Relaxed structures: ScGe2SbSe5

Biaxial strain was applied to a sheet of ScGe2SbSe5 in its plane. Positive strain is tensile. Only the atoms relaxed in the strained cells.

A sheet of ScGe2SbSe5, -3% biaxial strain in its plane, relaxed in PBEsol (VASP):
9
Lattice="3.8077 0 0 -1.9038 3.2976 0 0 0 26.2279" pbc="T T F"
Se 0 2.198 6.439
Sc 0 0 7.791
Se 1.904 1.099 9.574
Ge 0 2.198 11.259
Se 0 0 12.884
Ge 1.904 1.099 14.566
Se 0 2.198 16.176
Sb 0 0 18.159
Se 1.904 1.099 19.784

A sheet of ScGe2SbSe5, -1.5% biaxial strain in its plane, relaxed in PBEsol (VASP):
9
Lattice="3.8666 0 0 -1.9333 3.3486 0 0 0 26.2279" pbc="T T F"
Se 0 2.232 6.531
Sc 0 0 7.849
Se 1.933 1.116 9.614
Ge 0 2.232 11.282
Se 0 0 12.886
Ge 1.933 1.116 14.547
Se 0 2.232 16.139
Sb 0 0 18.093
Se 1.933 1.116 19.69

A sheet of ScGe2SbSe5, +1.5% biaxial strain in its plane, relaxed in PBEsol (VASP):
9
Lattice="3.9843 0 0 -1.9922 3.4505 0 0 0 26.2279" pbc="T T F"
Se 0 2.3 6.715
Sc 0 0 7.96
Se 1.992 1.15 9.691
Ge 0 2.3 11.331
Se 0 0 12.888
Ge 1.992 1.15 14.512
Se 0 2.3 16.064
Sb 0 0 17.964
Se 1.992 1.15 19.505

A sheet of ScGe2SbSe5, +3% biaxial strain in its plane, relaxed in PBEsol (VASP):
9
Lattice="4.0432 0 0 -2.0216 3.5015 0 0 0 26.2279" pbc="T T F"
Se 0 2.334 6.81
Sc 0 0 8.017
Se 2.022 1.167 9.729
Ge 0 2.334 11.353
Se 0 0 12.889
Ge 2.022 1.167 14.493
Se 0 2.334 16.026
Sb 0 0 17.9
Se 2.022 1.167 19.414
